Relaxed structures: Ti3HfCN3

One point defect at a time was put into Ti3HfCN3: N vacancy (next to 6 Ti); Hf-on-Ti antisite (next to 6 N); Hf vacancy. The perfect cell has 32 atoms. Its lattice was held, and the atoms relaxed.

Ti3HfCN3 (P4/mmm), relaxed in PBE (VASP):
{"group": "P4/mmm", "cell": {"a": 4.346, "c": 4.396}, "sites": [["C", "1b", 0, 0, 0.5], ["Hf", "1a", 0, 0, 0], ["N", "1d", 0.5, 0.5, 0.5], ["N", "2f", 0, 0.5, 0], ["Ti", "1c", 0.5, 0.5, 0], ["Ti", "2e", 0, 0.5, 0.5]]}

A neutral N vacancy (next to 6 Ti) in Ti3HfCN3 (P4/mmm), 32-atom cell, relaxed in PBE (VASP):
{"group": "I4/mmm", "cell": {"a": 8.692, "c": 8.792}, "sites": [["C", "8h", 0.2476, 0.2476, 0.5], ["Hf", "8f", 0.25, 0.25, 0.25], ["N", "2a", 0, 0, 0], ["N", "4c", 0, 0.5, 0], ["N", "16n", 0, 0.2487, 0.2512], ["Ti", "4d", 0, 0.5, 0.25], ["Ti", "4e", 0, 0, 0.2323], ["Ti", "8i", 0, 0.2467, 0], ["Ti", "8j", 0, 0.267, 0.5]]}

A neutral Hf-on-Ti antisite (next to 6 N) in Ti3HfCN3 (P4/mmm), 32-atom cell, relaxed in PBE (VASP):
{"group": "I4/mmm", "cell": {"a": 8.692, "c": 8.792}, "sites": [["C", "8f", 0.25, 0.25, 0.25], ["Hf", "2b", 0, 0, 0.5], ["Hf", "8h", 0.2483, 0.2483, 0], ["N", "4d", 0, 0.5, 0.25], ["N", "4e", 0, 0, 0.2473], ["N", "8i", 0, 0.2503, 0], ["N", "8j", 0, 0.2527, 0.5], ["Ti", "2a", 0, 0, 0], ["Ti", "4c", 0, 0.5, 0], ["Ti", "16n", 0, 0.2526, 0.2478]]}

A neutral Hf vacancy in Ti3HfCN3 (P4/mmm), 32-atom cell, relaxed in PBE (VASP):
{"group": "I4/mmm", "cell": {"a": 8.692, "c": 8.792}, "sites": [["C", "4d", 0, 0.5, 0.25], ["C", "4e", 0, 0, 0.2496], ["Hf", "2b", 0, 0, 0.5], ["Hf", "4c", 0, 0.5, 0], ["N", "8f", 0.25, 0.25, 0.25], ["N", "8i", 0, 0.2506, 0], ["N", "8j", 0, 0.2503, 0.5], ["Ti", "8h", 0.2394, 0.2394, 0], ["Ti", "16n", 0, 0.2452, 0.244]]}
